Relaxed structures: MgNa2SnSe4

In MgNa2SnSe4, every Se atom was replaced by S or Te. Each began in the structure of MgNa2SnSe4, and the atoms and the lattice relaxed within its symmetry.

MgNa2SnSe4 (I-4), relaxed in PBEsol (our DFT code):
{"group": "I-4", "cell": {"a": 6.894, "c": 9.648}, "sites": [["Mg", "2b", 0, 0, 0.5], ["Na", "2a", 0, 0, 0], ["Na", "2d", 0, 0.5, 0.75], ["Se", "8g", 0.207, 0.2616, 0.385], ["Sn", "2c", 0, 0.5, 0.25]]}

MgNa2SnSe4 (I-4), relaxed in LDA (GPAW):
{"group": "I-4", "cell": {"a": 6.828, "c": 9.315}, "sites": [["Mg", "2b", 0, 0, 0.5], ["Na", "2a", 0, 0, 0], ["Na", "2d", 0, 0.5, 0.75], ["Se", "8g", 0.21, 0.2613, 0.3864], ["Sn", "2c", 0, 0.5, 0.25]]}

MgNa2SnS4 (I-4), relaxed in LDA (GPAW):
{"group": "I-4", "cell": {"a": 6.497, "c": 9.006}, "sites": [["Mg", "2b", 0, 0, 0.5], ["Na", "2a", 0, 0, 0], ["Na", "2d", 0, 0.5, 0.75], ["S", "8g", 0.2073, 0.2608, 0.3837], ["Sn", "2c", 0, 0.5, 0.25]]}

MgNa2SnS4 (I-4), relaxed in r2SCAN (our DFT code):
{"group": "I-4", "cell": {"a": 6.486, "c": 9.74}, "sites": [["Mg", "2b", 0, 0, 0.5], ["Na", "2a", 0, 0, 0], ["Na", "2d", 0, 0.5, 0.75], ["S", "8g", 0.2036, 0.2597, 0.3796], ["Sn", "2c", 0, 0.5, 0.25]]}

MgNa2SnTe4 (I-4), relaxed in LDA (GPAW):
{"group": "I-4", "cell": {"a": 7.356, "c": 10.079}, "sites": [["Mg", "2b", 0, 0, 0.5], ["Na", "2a", 0, 0, 0], ["Na", "2d", 0, 0.5, 0.75], ["Sn", "2c", 0, 0.5, 0.25], ["Te", "8g", 0.2125, 0.2614, 0.3874]]}

MgNa2SnTe4 (I-4), relaxed in r2SCAN (our DFT code) (doubtful: it relaxed to a cell whose proportions differ from the given one's by over 8%):
{"group": "I-4", "cell": {"a": 7.298, "c": 11.292}, "sites": [["Mg", "2b", 0, 0, 0.5], ["Na", "2a", 0, 0, 0], ["Na", "2d", 0, 0.5, 0.75], ["Sn", "2c", 0, 0.5, 0.25], ["Te", "8g", 0.2103, 0.2593, 0.3809]]}

MgNa2SnTe4 (I-4), relaxed in HSE06 (our DFT code) (doubtful: it relaxed to a cell whose proportions differ from the given one's by over 8%):
{"group": "I-4", "cell": {"a": 7.217, "c": 11.658}, "sites": [["Mg", "2b", 0, 0, 0.5], ["Na", "2a", 0, 0, 0], ["Na", "2d", 0, 0.5, 0.75], ["Sn", "2c", 0, 0.5, 0.25], ["Te", "8g", 0.2096, 0.2591, 0.3791]]}

MgNa2SnS4 (I-4), held on the lattice of MgNa2SnSe4, relaxed in PBEsol (our DFT code):
{"group": "I-4", "cell": {"a": 6.895, "c": 9.643}, "sites": [["Mg", "2b", 0, 0, 0.5], ["Na", "2a", 0, 0, 0], ["Na", "2d", 0, 0.5, 0.75], ["S", "8g", 0.1869, 0.2658, 0.3837], ["Sn", "2c", 0, 0.5, 0.25]]}

MgNa2SnS4 (I-4), held on the lattice of MgNa2SnSe4, relaxed in LDA (GPAW):
{"group": "I-4", "cell": {"a": 6.829, "c": 9.31}, "sites": [["Mg", "2b", 0, 0, 0.5], ["Na", "2a", 0, 0, 0], ["Na", "2d", 0, 0.5, 0.75], ["S", "8g", 0.1904, 0.2661, 0.3856], ["Sn", "2c", 0, 0.5, 0.25]]}

MgNa2SnS4 (I-4), held on the lattice of MgNa2SnSe4, relaxed in r2SCAN (our DFT code):
{"group": "I-4", "cell": {"a": 6.802, "c": 10.181}, "sites": [["Mg", "2b", 0, 0, 0.5], ["Na", "2a", 0, 0, 0], ["Na", "2d", 0, 0.5, 0.75], ["S", "8g", 0.1869, 0.2636, 0.3795], ["Sn", "2c", 0, 0.5, 0.25]]}

MgNa2SnS4 (I-4), held on the lattice of MgNa2SnSe4, relaxed in HSE06 (our DFT code) (doubtful: it relaxed to a cell whose proportions differ from the given one's by over 8%):
{"group": "I-4", "cell": {"a": 6.72, "c": 10.617}, "sites": [["Mg", "2b", 0, 0, 0.5], ["Na", "2a", 0, 0, 0], ["Na", "2d", 0, 0.5, 0.75], ["S", "8g", 0.1858, 0.2628, 0.3769], ["Sn", "2c", 0, 0.5, 0.25]]}
